Relaxed structures: PtNiSi2

One point defect at a time was put into PtNiSi2: Ni vacancy; Pt-on-Ni antisite; Pt interstitial. The perfect cell has 32 atoms. Its lattice was held, and the atoms relaxed.

PtNiSi2 (Pmc21), relaxed in PBEsol:
{"group": "Pmc2_1", "cell": {"a": 3.43, "b": 5.784, "c": 5.371}, "sites": [["Ni", "2b", 0.5, 0.4467, 0.506], ["Pt", "2a", 0, 0.0696, 0.4996], ["Si", "2a", 0, 0.3549, 0.8194], ["Si", "2b", 0.5, 0.1891, 0.175]]}

PtNiSi2 (Pmc21), relaxed in r2SCAN+rVV10:
{"group": "Pmc2_1", "cell": {"a": 3.428, "b": 5.798, "c": 5.376}, "sites": [["Ni", "2b", 0.5, 0.4483, 0.504], ["Pt", "2a", 0, 0.0687, 0.5009], ["Si", "2a", 0, 0.3525, 0.82], ["Si", "2b", 0.5, 0.19, 0.1751]]}

A neutral Ni vacancy in PtNiSi2 (Pmc21), 32-atom cell, relaxed in PBEsol:
31
Lattice="0 5.7843 5.3711 0 -5.7843 5.3711 6.8601 0 5.3711" pbc="T T T"
Pt 0.073 0.422 2.688
Si 0.164 3.697 3.634
Si 1.715 1.157 4.386
Ni 1.715 -2.594 5.298
Pt 0.02 -0.393 5.377
Pt 3.41 -0.393 5.377
Ni 1.715 3.193 5.381
Si 0.024 -3.706 6.346
Si 3.406 -3.706 6.346
Si 3.455 2.045 6.361
Si 5.143 -1.069 7.114
Si 1.715 4.692 7.121
Si 1.715 -1.266 7.177
Ni 5.041 -3.18 8.038
Ni 1.715 2.604 8.029
Ni 5.249 2.604 8.038
Pt 3.358 -5.363 8.059
Pt 3.439 0.422 8.064
Si 3.266 -2.088 9.005
Si 6.812 -2.048 9.014
Si 3.479 3.736 9.014
Si 5.135 -4.704 9.793
Si 1.715 1.085 9.789
Si 5.155 1.081 9.793
Ni 5.151 -2.587 10.711
Pt 3.431 -0.41 10.738
Ni 5.139 3.197 10.711
Pt 6.859 5.374 10.738
Si 6.835 2.045 11.732
Si 5.147 -1.069 12.485
Pt 6.851 0.422 13.436

A neutral Ni vacancy in PtNiSi2 (Pmc21), 32-atom cell, relaxed in r2SCAN+rVV10:
31
Lattice="0 5.7976 5.3759 0 -5.7976 5.3759 6.855 0 5.3759" pbc="T T T"
Pt 0.08 0.416 2.685
Si 0.165 3.73 3.632
Si 1.714 1.156 4.397
Ni 1.714 -2.609 5.318
Pt 0.011 -0.389 5.375
Pt 3.416 -0.389 5.375
Ni 1.714 3.191 5.386
Si 0.02 -3.732 6.346
Si 3.408 -3.732 6.346
Si 3.451 2.036 6.361
Si 5.143 -1.075 7.122
Si 1.714 4.691 7.126
Si 1.714 -1.278 7.187
Ni 1.714 2.616 8.046
Pt 3.348 -5.382 8.061
Ni 5.029 -3.177 8.057
Pt 3.439 0.423 8.066
Ni 5.254 2.621 8.057
Si 3.262 -2.068 9.008
Si 6.805 -2.042 9.02
Si 3.478 3.756 9.02
Si 5.131 -4.707 9.799
Si 1.714 1.096 9.797
Si 5.152 1.091 9.799
Ni 5.148 -2.602 10.734
Pt 3.428 -0.404 10.742
Ni 5.135 3.195 10.734
Pt 6.854 5.394 10.742
Si 6.832 2.036 11.737
Si 5.14 -1.075 12.498
Pt 6.843 0.423 13.442

A neutral Pt-on-Ni antisite in PtNiSi2 (Pmc21), 32-atom cell, relaxed in PBEsol:
32
Lattice="0 5.7843 5.3711 0 -5.7843 5.3711 6.8601 0 5.3711" pbc="T T T"
Si 0.015 -2.06 3.659
Si 1.715 1.041 4.501
Ni 1.715 -2.578 5.335
Pt 3.459 -0.412 5.376
Ni 1.715 3.207 5.361
Pt 0.003 5.388 5.382
Si 3.463 -3.777 6.298
Si 0.002 2.066 6.341
Si 3.428 2.066 6.341
Si 5.137 -1.11 7.12
Si 1.715 -0.986 7.059
Si 1.715 4.688 7.129
Pt 1.715 -3.184 8.044
Ni 5.176 -3.212 8.012
Ni 1.715 2.573 8.022
Ni 5.114 2.572 8.012
Pt 3.474 -5.417 8.06
Pt 3.434 0.413 8.062
Pt 6.816 0.367 8.06
Si 3.532 -2.003 9.038
Si 3.415 3.724 9.03
Si 6.758 3.781 9.038
Si 5.141 -4.681 9.799
Si 1.715 1.094 9.799
Si 5.149 1.103 9.799
Ni 5.14 -2.581 10.709
Pt 6.831 -0.412 10.747
Ni 5.15 3.203 10.709
Pt 3.427 -0.397 10.753
Si 6.827 -3.777 11.669
Si 5.153 -1.11 12.491
Pt 6.856 0.413 13.433

A neutral Pt-on-Ni antisite in PtNiSi2 (Pmc21), 32-atom cell, relaxed in r2SCAN+rVV10:
32
Lattice="0 5.7976 5.3759 0 -5.7976 5.3759 6.855 0 5.3759" pbc="T T T"
Si 0.016 -2.05 3.659
Si 1.714 1.052 4.506
Ni 1.714 -2.593 5.347
Pt 3.454 -0.408 5.373
Ni 1.714 3.206 5.381
Pt 0.002 5.403 5.379
Si 3.458 -3.799 6.3
Si 0.001 2.057 6.344
Si 3.427 2.057 6.344
Si 5.132 -1.118 7.126
Si 1.714 -0.994 7.062
Si 1.714 4.695 7.135
Ni 5.176 -3.21 8.03
Ni 1.714 2.588 8.041
Ni 5.106 2.587 8.03
Pt 3.473 -5.434 8.059
Pt 1.714 -3.182 8.06
Pt 3.429 0.409 8.062
Pt 6.81 0.364 8.059
Si 3.532 -1.998 9.044
Si 3.412 3.747 9.035
Si 6.751 3.799 9.044
Si 5.138 -4.687 9.807
Si 1.714 1.1 9.808
Si 5.144 1.111 9.807
Ni 5.136 -2.596 10.729
Pt 6.828 -0.408 10.749
Ni 5.146 3.202 10.729
Pt 3.425 -0.394 10.755
Si 6.825 -3.799 11.676
Si 5.15 -1.118 12.502
Pt 6.853 0.409 13.438

A neutral Pt interstitial in PtNiSi2 (Pmc21), 32-atom cell, relaxed in PBEsol:
33
Lattice="0 5.7843 5.3711 0 -5.7843 5.3711 6.8601 0 5.3711" pbc="T T T"
Pt 0.121 0.44 2.654
Si 0.078 -2.073 3.618
Si 0.073 3.768 3.571
Si 1.731 1.12 4.41
Ni 1.748 -2.582 5.227
Pt 3.439 -0.292 5.235
Pt 0.041 -0.42 5.32
Ni 1.761 3.201 5.325
Pt 0.092 5.402 5.334
Si 0.088 -3.732 6.29
Si 0.108 1.992 6.31
Si 3.492 2.059 6.306
Ni 3.481 -2.008 7.05
Si 1.578 -1.068 7.066
Si 5.387 -1.036 7.135
Si 1.77 4.683 7.071
Ni 1.769 2.579 7.947
Ni 5.195 2.576 7.927
Pt 3.482 -5.387 7.984
Ni 1.691 -3.25 8.019
Pt 0.005 0.417 8.041
Pt 3.459 0.428 7.98
Ni 5.291 -3.256 8.05
Si 3.449 3.779 8.904
Si 3.492 -2.321 9.201
Si 5.176 0.954 9.636
Si 1.779 1.079 9.697
Si 5.213 -4.687 9.797
Pt 5.208 3.157 10.592
Ni 5.23 -2.586 10.708
Pt 3.481 -0.475 10.673
Si 3.371 1.831 11.514
Si 5.186 -1.091 12.444

A neutral Pt interstitial in PtNiSi2 (Pmc21), 32-atom cell, relaxed in r2SCAN+rVV10:
33
Lattice="0 5.7976 5.3759 0 -5.7976 5.3759 6.855 0 5.3759" pbc="T T T"
Pt 0.114 0.433 2.65
Si 0.081 -2.061 3.614
Si 0.067 3.791 3.571
Si 1.731 1.125 4.413
Ni 1.74 -2.597 5.24
Pt 3.437 -0.294 5.236
Pt 0.043 -0.417 5.32
Ni 1.764 3.2 5.337
Pt 0.09 5.419 5.332
Si 0.086 -3.755 6.294
Si 0.113 1.986 6.314
Si 3.492 2.05 6.303
Ni 3.476 -2.016 7.067
Si 1.576 -1.081 7.069
Si 5.38 -1.048 7.136
Si 1.769 4.689 7.075
Ni 5.188 2.592 7.939
Pt 3.478 -5.404 7.983
Ni 1.68 -3.252 8.038
Pt 0.011 0.413 8.041
Pt 3.458 0.431 7.98
Ni 1.771 2.595 7.962
Ni 5.293 -3.257 8.07
Si 3.449 3.801 8.909
Si 3.49 -2.319 9.216
Si 5.17 0.961 9.643
Si 1.781 1.087 9.709
Si 5.208 -4.694 9.803
Pt 5.208 3.155 10.61
Ni 5.226 -2.6 10.724
Pt 3.48 -0.469 10.676
Si 3.368 1.838 11.531
Si 5.182 -1.096 12.454
